Relaxed structures: Sr5Si4

The outermost plane of Sr on both faces of a (010) film of Sr5Si4 was replaced by Ca, Ba or La. The film has 27 atoms in its cell. They relaxed, at the in-plane lattice that an earlier step gave it.

A (010) film of Sr5Si4, about 7 Å thick, relaxed in PBEsol:
27
Lattice="10.294 0.0003 0 -4.222 10.3837 0 0 0 17.7848" pbc="T T F"
Sr -2.111 5.192 6.302
Sr 0.647 2.394 6.399
Sr 5.425 7.99 6.399
Sr 4.529 3.97 6.608
Sr 1.543 6.414 6.608
Si 8.171 0.604 6.659
Si 5.87 0.976 6.733
Si 0.202 9.408 6.733
Si -2.099 9.78 6.659
Sr 0 0 8.892
Sr 3.568 1.186 8.892
Sr 7.481 2.665 8.892
Si 2.279 4.154 8.892
Si -0.088 4.679 8.892
Si 6.16 5.705 8.892
Si 3.793 6.23 8.892
Sr -1.409 7.719 8.892
Sr 2.504 9.198 8.892
Si 8.171 0.604 11.126
Si 5.87 0.976 11.051
Si 0.202 9.408 11.051
Si -2.099 9.78 11.126
Sr 4.529 3.97 11.177
Sr 1.543 6.414 11.177
Sr 0.647 2.394 11.386
Sr 5.425 7.99 11.386
Sr -2.111 5.192 11.483

A (010) film of Sr5Si4, about 7 Å thick, relaxed in r2SCAN:
27
Lattice="10.294 0.0003 0 -4.222 10.3837 0 0 0 17.7848" pbc="T T F"
Sr -2.111 5.192 6.195
Sr 0.647 2.359 6.261
Sr 5.425 8.025 6.261
Sr 4.522 3.986 6.542
Sr 1.55 6.398 6.542
Si 8.166 0.61 6.622
Si -2.094 9.774 6.622
Si 5.87 0.978 6.685
Si 0.202 9.406 6.685
Sr 0 0 8.892
Sr 3.58 1.182 8.892
Sr 7.486 2.693 8.892
Si 2.291 4.155 8.892
Si -0.076 4.636 8.892
Si 6.148 5.748 8.892
Si 3.781 6.229 8.892
Sr -1.414 7.691 8.892
Sr 2.492 9.202 8.892
Si 5.87 0.978 11.1
Si 0.202 9.406 11.1
Si 8.166 0.61 11.163
Sr 4.522 3.986 11.243
Sr 1.55 6.398 11.243
Si -2.094 9.774 11.163
Sr 0.647 2.359 11.524
Sr 5.425 8.025 11.524
Sr -2.111 5.192 11.59

A (010) film of Sr5Si4, about 7 Å thick, with Ca for the outermost Sr, relaxed in PBEsol:
27
Lattice="10.294 0.0003 0 -4.222 10.3837 0 0 0 18.1802" pbc="T T F"
Ca 0.585 2.464 6.85
Sr 4.547 3.954 6.78
Ca -2.111 5.192 6.768
Sr 1.525 6.43 6.78
Ca 5.487 7.92 6.85
Si 8.199 0.494 6.886
Si 5.903 0.946 6.907
Si 0.169 9.438 6.907
Si -2.127 9.89 6.886
Sr 0 0 9.09
Sr 3.588 1.229 9.09
Sr 7.485 2.589 9.09
Si 2.261 4.158 9.09
Si -0.111 4.725 9.09
Si 6.183 5.659 9.09
Si 3.811 6.226 9.09
Sr -1.413 7.795 9.09
Sr 2.484 9.155 9.09
Si 8.199 0.494 11.295
Si 5.903 0.946 11.273
Ca 0.585 2.464 11.331
Ca 5.487 7.92 11.331
Si 0.169 9.438 11.273
Si -2.127 9.89 11.295
Sr 4.547 3.954 11.4
Ca -2.111 5.192 11.412
Sr 1.525 6.43 11.4

A (010) film of Sr5Si4, about 7 Å thick, with Ca for the outermost Sr, relaxed in r2SCAN:
27
Lattice="10.294 0.0003 0 -4.222 10.3837 0 0 0 18.1802" pbc="T T F"
Ca 0.574 2.436 6.711
Sr 4.533 3.971 6.674
Ca -2.111 5.192 6.704
Sr 1.539 6.413 6.674
Ca 5.498 7.948 6.711
Si 8.198 0.489 6.849
Si -2.126 9.895 6.849
Si 5.908 0.94 6.865
Si 0.164 9.444 6.865
Sr 0 0 9.09
Sr 3.6 1.239 9.09
Sr 7.472 2.605 9.09
Si 2.276 4.169 9.09
Si -0.099 4.672 9.09
Si 6.171 5.712 9.09
Si 3.796 6.215 9.09
Sr -1.4 7.779 9.09
Sr 2.472 9.145 9.09
Si 8.198 0.489 11.331
Si 5.908 0.94 11.315
Si 0.164 9.444 11.315
Si -2.126 9.895 11.331
Ca 0.574 2.436 11.469
Sr 4.533 3.971 11.506
Ca -2.111 5.192 11.476
Sr 1.539 6.413 11.506
Ca 5.498 7.948 11.469

A (010) film of Sr5Si4, about 7 Å thick, with Ba for the outermost Sr, relaxed in PBEsol:
27
Lattice="10.294 0.0003 0 -4.222 10.3837 0 0 0 18.1802" pbc="T T F"
Ba 0.741 2.334 6.408
Ba -2.111 5.192 6.396
Ba 5.331 8.05 6.408
Si 8.153 0.762 6.81
Si -2.081 9.622 6.81
Si 5.832 1.008 6.922
Sr 4.53 4.001 6.856
Sr 1.541 6.383 6.856
Si 0.24 9.376 6.922
Sr 0 0 9.09
Sr 3.552 1.118 9.09
Sr 7.47 2.72 9.09
Si 2.271 4.118 9.09
Si -0.085 4.629 9.09
Si 6.157 5.754 9.09
Si 3.801 6.266 9.09
Sr -1.398 7.664 9.09
Sr 2.52 9.266 9.09
Si 5.832 1.008 11.258
Sr 4.53 4.001 11.324
Sr 1.541 6.383 11.324
Si 0.24 9.376 11.258
Si 8.153 0.762 11.37
Si -2.081 9.622 11.37
Ba 0.741 2.334 11.772
Ba -2.111 5.192 11.784
Ba 5.331 8.05 11.772

A (010) film of Sr5Si4, about 7 Å thick, with Ba for the outermost Sr, relaxed in r2SCAN:
27
Lattice="10.294 0.0003 0 -4.222 10.3837 0 0 0 18.1802" pbc="T T F"
Ba 0.763 2.265 6.206
Ba 5.309 8.119 6.206
Ba -2.111 5.192 6.28
Si 8.156 0.783 6.744
Si -2.084 9.601 6.744
Si 5.824 1.007 6.84
Sr 4.529 4.01 6.81
Sr 1.543 6.374 6.81
Si 0.248 9.377 6.84
Sr 0 0 9.09
Sr 3.575 1.086 9.09
Sr 7.495 2.731 9.09
Si 2.29 4.124 9.09
Si -0.065 4.608 9.09
Si 6.137 5.776 9.09
Si 3.782 6.26 9.09
Sr -1.423 7.653 9.09
Sr 2.497 9.298 9.09
Si 5.824 1.007 11.341
Si 0.248 9.377 11.341
Si 8.156 0.783 11.436
Sr 4.529 4.01 11.371
Sr 1.543 6.374 11.371
Si -2.084 9.601 11.436
Ba -2.111 5.192 11.9
Ba 0.763 2.265 11.974
Ba 5.309 8.119 11.974

A (010) film of Sr5Si4, about 7 Å thick, with La for the outermost Sr, relaxed in PBEsol:
27
Lattice="10.294 0.0003 0 -4.222 10.3837 0 0 0 18.1802" pbc="T T F"
La 0.463 2.387 6.729
La 5.609 7.997 6.729
Si 8.224 0.719 6.755
Si 5.847 0.988 6.833
La -2.111 5.192 6.843
Si 0.225 9.396 6.833
Si -2.152 9.665 6.755
Sr 4.495 4.054 6.986
Sr 1.577 6.33 6.986
Sr 0 0 9.09
Sr 3.574 1.033 9.09
Sr 7.382 2.591 9.09
Si 1.922 3.595 9.09
Si -0.303 4.477 9.09
Si 6.375 5.907 9.09
Si 4.15 6.789 9.09
Sr -1.31 7.792 9.09
Sr 2.498 9.351 9.09
Sr 4.495 4.054 11.195
Sr 1.577 6.33 11.195
Si 5.847 0.988 11.347
La -2.111 5.192 11.337
Si 0.225 9.396 11.347
Si 8.224 0.719 11.425
Si -2.152 9.665 11.425
La 0.463 2.387 11.452
La 5.609 7.997 11.452

A (010) film of Sr5Si4, about 7 Å thick, with La for the outermost Sr, relaxed in r2SCAN:
27
Lattice="10.294 0.0003 0 -4.222 10.3837 0 0 0 18.1802" pbc="T T F"
La 0.482 2.317 6.586
La 5.59 8.067 6.586
Si 8.203 0.818 6.657
Si -2.131 9.566 6.657
Si 5.801 1.013 6.778
La -2.111 5.192 6.772
Si 0.271 9.371 6.778
Sr 4.476 4.031 6.931
Sr 1.596 6.353 6.931
Sr 0 0 9.09
Sr 3.57 0.951 9.09
Sr 7.393 2.596 9.09
Si 1.844 3.465 9.09
Si -0.286 4.53 9.09
Si 6.358 5.854 9.09
Si 4.228 6.919 9.09
Sr -1.321 7.788 9.09
Sr 2.502 9.433 9.09
Sr 4.476 4.031 11.249
Sr 1.596 6.353 11.249
Si 5.801 1.013 11.402
La -2.111 5.192 11.408
Si 0.271 9.371 11.402
Si 8.203 0.818 11.523
Si -2.131 9.566 11.523
La 0.482 2.317 11.594
La 5.59 8.067 11.594
